Relaxed structures: WIrO4

In WIrO4, one W atom in 4 was replaced by In or Ta. All runs used one cell of 24 atoms, in which the atoms and the lattice relaxed.

In substituting for W in WIrO4 (Cmmm), 1 in 4, relaxed in PBE (VASP):
{"group": "Immm", "cell": {"a": 6.572, "b": 6.662, "c": 12.64}, "sites": [["In", "2a", 0, 0, 0], ["Ir", "4j", 0, 0.5, 0.1266], ["Ir", "4j", 0, 0.5, 0.374], ["O", "4e", 0.1868, 0.5, 0.5], ["O", "4f", 0.2004, 0.5, 0], ["O", "8l", 0, 0.1936, 0.3779], ["O", "8l", 0, 0.1989, 0.1424], ["O", "8m", 0.2006, 0.5, 0.2479], ["W", "2c", 0, 0, 0.5], ["W", "4i", 0, 0, 0.2516]]}

Ta substituting for W in WIrO4 (Cmmm), 1 in 4, relaxed in PBE (VASP):
{"group": "Immm", "cell": {"a": 6.609, "b": 6.76, "c": 12.252}, "sites": [["Ir", "4j", 0, 0.5, 0.125], ["Ir", "4j", 0, 0.5, 0.3744], ["O", "4e", 0.199, 0.5, 0.5], ["O", "4f", 0.2063, 0.5, 0], ["O", "8l", 0, 0.1926, 0.1273], ["O", "8l", 0, 0.2025, 0.3756], ["O", "8m", 0.2056, 0.5, 0.2496], ["Ta", "2a", 0, 0, 0], ["W", "2c", 0, 0, 0.5], ["W", "4i", 0, 0, 0.2581]]}
